Relaxed structures: Cs2Se

One point defect at a time was put into Cs2Se: Cs vacancy (3-fold site); Cs vacancy (4-fold site). The perfect cell has 24 atoms. Its lattice was held, and the atoms relaxed.

A neutral Cs vacancy (3-fold site) in Cs2Se (Pnma), 24-atom cell, spin-polarized, relaxed in r2SCAN (VASP):
23
Lattice="-8.9187 5.5595 0 8.9187 5.5595 0 0 -5.5595 -10.8748" pbc="T T T"
Cs -3.168 1.39 -10.214
Cs 5.826 1.39 -9.983
Se -6.788 1.39 -9.799
Se 2.315 1.39 -9.388
Cs -0.246 -1.296 -9.009
Cs -0.246 4.076 -9.009
Cs 4.324 4.104 -7.386
Cs -4.595 4.235 -7.386
Se -2.251 1.39 -6.678
Se 6.781 1.39 -6.621
Cs 1.457 6.949 -6.275
Cs 1.263 1.39 -6.134
Cs -1.201 -1.505 -4.503
Cs -1.201 4.285 -4.503
Se 2.411 4.107 -4.343
Se -6.508 4.233 -4.343
Cs -4.182 1.39 -3.575
Cs 4.756 1.39 -3.454
Cs 0.151 1.39 -1.898
Se -2.392 4.032 -1.204
Se 6.527 4.307 -1.204
Cs -6.069 3.956 -0.879
Cs 2.849 4.383 -0.879

A neutral Cs vacancy (3-fold site) in Cs2Se (Pnma), 24-atom cell, spin-polarized, relaxed in PBE (GPAW):
23
Lattice="-9.1032 5.6098 0 9.1032 5.6098 0 0 -5.6098 -10.9358" pbc="T T T"
Cs -3.313 1.402 -10.282
Cs 5.923 1.402 -10.007
Se -6.953 1.402 -9.891
Se 2.403 1.402 -9.432
Cs -0.226 -1.238 -9.134
Cs -0.226 4.043 -9.134
Cs 4.462 4.121 -7.352
Cs -4.642 4.294 -7.352
Se -2.256 1.402 -6.739
Se 6.917 1.402 -6.604
Cs 1.44 7.012 -6.368
Cs 1.277 1.402 -6.169
Cs -1.174 -1.562 -4.466
Cs -1.174 4.367 -4.466
Se -6.655 4.246 -4.392
Se 2.448 4.168 -4.392
Cs -4.264 1.402 -3.671
Cs 4.781 1.402 -3.537
Cs 0.061 1.402 -1.81
Se -2.471 4.065 -1.19
Se 6.632 4.349 -1.19
Cs -6.142 3.983 -0.904
Cs 2.961 4.431 -0.904

A neutral Cs vacancy (4-fold site) in Cs2Se (Pnma), 24-atom cell, spin-polarized, relaxed in r2SCAN (VASP):
23
Lattice="-8.9187 5.5595 0 8.9187 5.5595 0 0 -5.5595 -10.8748" pbc="T T T"
Cs -2.816 1.39 -10.055
Cs 5.584 1.39 -10.143
Se 1.987 1.39 -9.736
Se -6.572 1.39 -9.649
Cs -0.2 -1.639 -8.89
Cs -0.2 4.418 -8.89
Cs -4.896 3.809 -7.228
Cs 4.022 4.53 -7.228
Se 6.291 1.39 -6.769
Se -2.148 1.39 -6.548
Cs 1.481 1.39 -6.257
Cs -1.232 -1.559 -4.754
Cs -1.232 4.339 -4.754
Se 2.268 4.127 -4.103
Se -6.651 4.212 -4.103
Cs -4.265 1.39 -3.581
Cs 4.688 1.39 -3.49
Cs 0.244 1.39 -1.99
Cs 0.34 6.949 -2.049
Se -2.157 4.143 -1.267
Se 6.762 4.196 -1.267
Cs -5.749 4.185 -0.743
Cs 3.169 4.154 -0.743

A neutral Cs vacancy (4-fold site) in Cs2Se (Pnma), 24-atom cell, spin-polarized, relaxed in PBE (GPAW):
23
Lattice="-9.1032 5.6098 0 9.1032 5.6098 0 0 -5.6098 -10.9358" pbc="T T T"
Cs 5.691 1.402 -10.162
Cs -2.907 1.402 -10.085
Se 2.081 1.402 -9.795
Se -6.67 1.402 -9.734
Cs -0.149 -1.719 -8.994
Cs -0.149 4.524 -8.994
Cs -4.995 3.86 -7.239
Cs 4.108 4.555 -7.239
Se 6.531 1.402 -6.804
Se -2.266 1.402 -6.54
Cs 1.374 1.402 -6.326
Cs -1.235 -1.567 -4.758
Cs -1.235 4.372 -4.758
Se 2.295 4.123 -4.137
Se -6.808 4.292 -4.137
Cs -4.44 1.402 -3.648
Cs 4.735 1.402 -3.626
Cs 0.232 1.402 -1.976
Cs 0.311 7.012 -1.966
Se -2.192 4.176 -1.236
Se 6.911 4.239 -1.236
Cs -5.818 4.231 -0.77
Cs 3.285 4.183 -0.77
